Relaxed structures: Ta3W2Mo

In Ta3W2Mo, every Mo atom was replaced by Co, Nb or Ru. Each began in the structure of Ta3W2Mo, and the atoms and the lattice relaxed within its symmetry.

Ta3W2Mo (Cmmm), relaxed in PBEsol (GPAW):
{"group": "Cmmm", "cell": {"a": 4.542, "b": 13.574, "c": 6.41}, "sites": [["Mo", "4j", 0, 0.1662, 0.5], ["Ta", "4k", 0, 0, 0.2506], ["Ta", "8n", 0, 0.333, 0.2512], ["W", "2b", 0, 0.5, 0], ["W", "2c", 0, 0.5, 0.5], ["W", "4i", 0, 0.1668, 0]]}

Ta3W2Co (Cmmm), held on the lattice of Ta3W2Mo, spin-polarized, relaxed in PBEsol (GPAW):
{"group": "Cmmm", "cell": {"a": 4.542, "b": 13.574, "c": 6.41}, "sites": [["Co", "4j", 0, 0.1655, 0.5], ["Ta", "4k", 0, 0, 0.252], ["Ta", "8n", 0, 0.3321, 0.2539], ["W", "2b", 0, 0.5, 0], ["W", "2c", 0, 0.5, 0.5], ["W", "4i", 0, 0.1672, 0]]}
